Relaxed structures: Pb3S2Br2

Films of Pb3S2Br2 were cut with (001) or (110) faces. Each has the bulk's composition, and bare surfaces. Indices refer to the conventional cell of the ordered crystal (C2/m). The in-plane lattice was held at the bulk's, and all atoms relaxed.

Pb3S2Br2 (C2/m), relaxed in HSE06 (VASP):
{"group": "C2/m", "cell": {"a": 14.018, "b": 4.237, "c": 8.165, "beta": 101.62}, "sites": [["Br", "4i", 0.1297, 0, 0.3461], ["Pb", "2a", 0, 0, 0], ["Pb", "4i", 0.2343, 0, 0.7776], ["S", "4i", 0.1346, 0.5, 0.9246]]}

The (001) surface of Pb3S2Br2 (C2/m), 7.6 Å film, relaxed in HSE06 (VASP):
7
Lattice="4.2365 0 0 -2.1182 7.0038 0 0 0 18.6204" pbc="T T F"
Br 0 2.354 6.557
Pb 2.118 4.387 7.537
S 0 6.074 8.722
Pb 0 1.096 9.31
S 2.118 3.122 9.899
Pb 0 4.809 11.083
Br 2.118 6.842 12.064

The (001) surface of Pb3S2Br2 (C2/m), 7.6 Å film, relaxed in PBEsol (GPAW):
7
Lattice="4.172 0 0 -2.086 6.9072 0 0 0 18.6204" pbc="T T F"
Br 0 2.294 6.573
Pb 2.086 4.319 7.543
S 0 5.997 8.704
Pb 0 1.081 9.31
S 2.086 3.072 9.917
Pb 0 4.749 11.077
Br 2.086 6.775 12.048

The (001) surface of Pb3S2Br2 (C2/m), 7.6 Å film, relaxed in r2SCAN (VASP):
7
Lattice="4.2279 0 0 -2.114 6.9873 0 0 0 18.6204" pbc="T T F"
Br 0 2.322 6.548
Pb 2.114 4.379 7.521
S 0 6.055 8.722
Pb 0 1.093 9.31
S 2.114 3.119 9.899
Pb 0 4.795 11.099
Br 2.114 6.851 12.072

The (110) surface of Pb3S2Br2 (C2/m), 8.0 Å film, relaxed in HSE06 (VASP):
14
Lattice="8.1637 -0.1973 0 -1.2389 7.2176 0 0 0 19.9611" pbc="T T F"
S -0.13 5.925 6.672
Pb 6.019 4.103 7.148
Br 2.551 2.621 7.603
Pb 0.225 0.958 7.922
Br 4.398 6.251 7.996
Pb 1.241 5.111 8.867
S 7.149 3.424 9.559
S 0.919 0.048 10.402
Pb 5.589 5.579 11.094
Pb -0.32 2.711 12.039
Br 2.431 4.439 11.965
Br 5.517 0.851 12.358
Pb 0.81 6.587 12.813
S 6.96 4.764 13.289

The (110) surface of Pb3S2Br2 (C2/m), 8.0 Å film, relaxed in PBEsol (GPAW):
14
Lattice="7.8367 -0.1353 0 -1.1371 7.1268 0 0 0 19.9611" pbc="T T F"
S 0.031 5.861 6.705
Pb 5.816 4.131 7.158
Br 2.665 2.611 7.744
Pb 0.282 0.999 7.927
Br 4.245 6.33 7.973
Pb 1.318 5.061 8.944
S 6.882 3.409 9.558
S 0.89 0.083 10.403
Pb 5.317 5.558 11.017
Pb -0.347 2.628 12.034
Br 2.39 4.289 11.988
Br 5.107 0.88 12.217
Pb 0.819 6.488 12.803
S 6.604 4.758 13.256

The (110) surface of Pb3S2Br2 (C2/m), 8.0 Å film, relaxed in r2SCAN (VASP):
14
Lattice="8.0084 -0.1421 0 -1.1668 7.2087 0 0 0 19.9611" pbc="T T F"
S 0.158 5.931 6.726
Pb 6.096 4.183 7.076
Br 4.44 6.367 7.799
Pb 0.379 1.007 7.924
Br 2.795 2.614 7.937
Pb 1.406 5.145 9.003
S 7.118 3.484 9.528
S 0.821 0.042 10.433
Pb 5.367 5.59 10.958
Br 5.145 0.912 12.024
Pb 7.56 2.519 12.037
Br 2.333 4.368 12.162
Pb 0.677 6.552 12.885
S 6.615 4.804 13.235
